Relaxed structures: LiRh2Si2

In LiRh2Si2, every Rh atom was replaced by Y or Hg. Each began in the structure of LiRh2Si2, and the atoms and the lattice relaxed within its symmetry.

LiRh2Si2 (P4/mbm), relaxed in r2SCAN (our DFT code):
{"group": "P4/mbm", "cell": {"a": 6.989, "c": 2.738}, "sites": [["Li", "2a", 0, 0, 0], ["Rh", "4h", 0.1492, 0.6492, 0.5], ["Si", "4g", 0.1456, 0.3544, 0]]}

LiRh2Si2 (P4/mbm), relaxed in PBE (our DFT code):
{"group": "P4/mbm", "cell": {"a": 7.03, "c": 2.76}, "sites": [["Li", "2a", 0, 0, 0], ["Rh", "4h", 0.1493, 0.6493, 0.5], ["Si", "4g", 0.1459, 0.3541, 0]]}

LiRh2Si2 (P4/mbm), relaxed in PW91 (Quantum ESPRESSO):
{"group": "P4/mbm", "cell": {"a": 7.043, "c": 2.763}, "sites": [["Li", "2a", 0, 0, 0], ["Rh", "4h", 0.1495, 0.6495, 0.5], ["Si", "4g", 0.146, 0.354, 0]]}

LiRh2Si2 (P4/mbm), relaxed in rSCAN (VASP):
{"group": "P4/mbm", "cell": {"a": 6.997, "c": 2.744}, "sites": [["Li", "2a", 0, 0, 0], ["Rh", "4h", 0.1491, 0.6491, 0.5], ["Si", "4g", 0.1459, 0.3541, 0]]}

LiY2Si2 (P4/mbm), relaxed in r2SCAN (our DFT code):
{"group": "P4/mbm", "cell": {"a": 7.152, "c": 4.212}, "sites": [["Li", "2a", 0, 0, 0], ["Si", "4g", 0.1176, 0.3824, 0], ["Y", "4h", 0.1784, 0.6784, 0.5]]}

LiY2Si2 (P4/mbm), relaxed in PBE (our DFT code):
{"group": "P4/mbm", "cell": {"a": 7.136, "c": 4.204}, "sites": [["Li", "2a", 0, 0, 0], ["Si", "4g", 0.1186, 0.3814, 0], ["Y", "4h", 0.1782, 0.6782, 0.5]]}

LiY2Si2 (P4/mbm), relaxed in rSCAN (VASP):
{"group": "P4/mbm", "cell": {"a": 7.141, "c": 4.202}, "sites": [["Li", "2a", 0, 0, 0], ["Si", "4g", 0.1176, 0.3824, 0], ["Y", "4h", 0.1785, 0.6785, 0.5]]}

LiHg2Si2 (P4/mbm), unstable to distortion according to a learned potential, relaxed in PBE (our DFT code):
{"group": "P4/mbm", "cell": {"a": 7.054, "c": 4.008}, "sites": [["Hg", "4h", 0.1954, 0.6954, 0.5], ["Li", "2a", 0, 0, 0], ["Si", "4g", 0.1175, 0.3825, 0]]}

LiHg2Si2 (P4/mbm), unstable to distortion according to a learned potential, relaxed in PW91 (Quantum ESPRESSO):
{"group": "P4/mbm", "cell": {"a": 7.072, "c": 4.004}, "sites": [["Hg", "4h", 0.1958, 0.6958, 0.5], ["Li", "2a", 0, 0, 0], ["Si", "4g", 0.1174, 0.3826, 0]]}

LiHg2Si2 (P4/mbm), unstable to distortion according to a learned potential, relaxed in rSCAN (VASP):
{"group": "P4/mbm", "cell": {"a": 7.017, "c": 3.992}, "sites": [["Hg", "4h", 0.1981, 0.6981, 0.5], ["Li", "2a", 0, 0, 0], ["Si", "4g", 0.1165, 0.3835, 0]]}

LiHg2Si2 (P4/mbm), held on the lattice of LiRh2Si2, relaxed in r2SCAN (our DFT code):
{"group": "P4/mbm", "cell": {"a": 6.989, "c": 2.738}, "sites": [["Hg", "4h", 0.1865, 0.6865, 0.5], ["Li", "2a", 0, 0, 0], ["Si", "4g", 0.1153, 0.3847, 0]]}

LiHg2Si2 (P4/mbm), held on the lattice of LiRh2Si2, relaxed in PBE (our DFT code):
{"group": "P4/mbm", "cell": {"a": 7.03, "c": 2.76}, "sites": [["Hg", "4h", 0.1871, 0.6871, 0.5], ["Li", "2a", 0, 0, 0], ["Si", "4g", 0.1148, 0.3852, 0]]}

LiHg2Si2 (P4/mbm), held on the lattice of LiRh2Si2, relaxed in rSCAN (VASP):
{"group": "P4/mbm", "cell": {"a": 6.997, "c": 2.744}, "sites": [["Hg", "4h", 0.1878, 0.6878, 0.5], ["Li", "2a", 0, 0, 0], ["Si", "4g", 0.1142, 0.3858, 0]]}
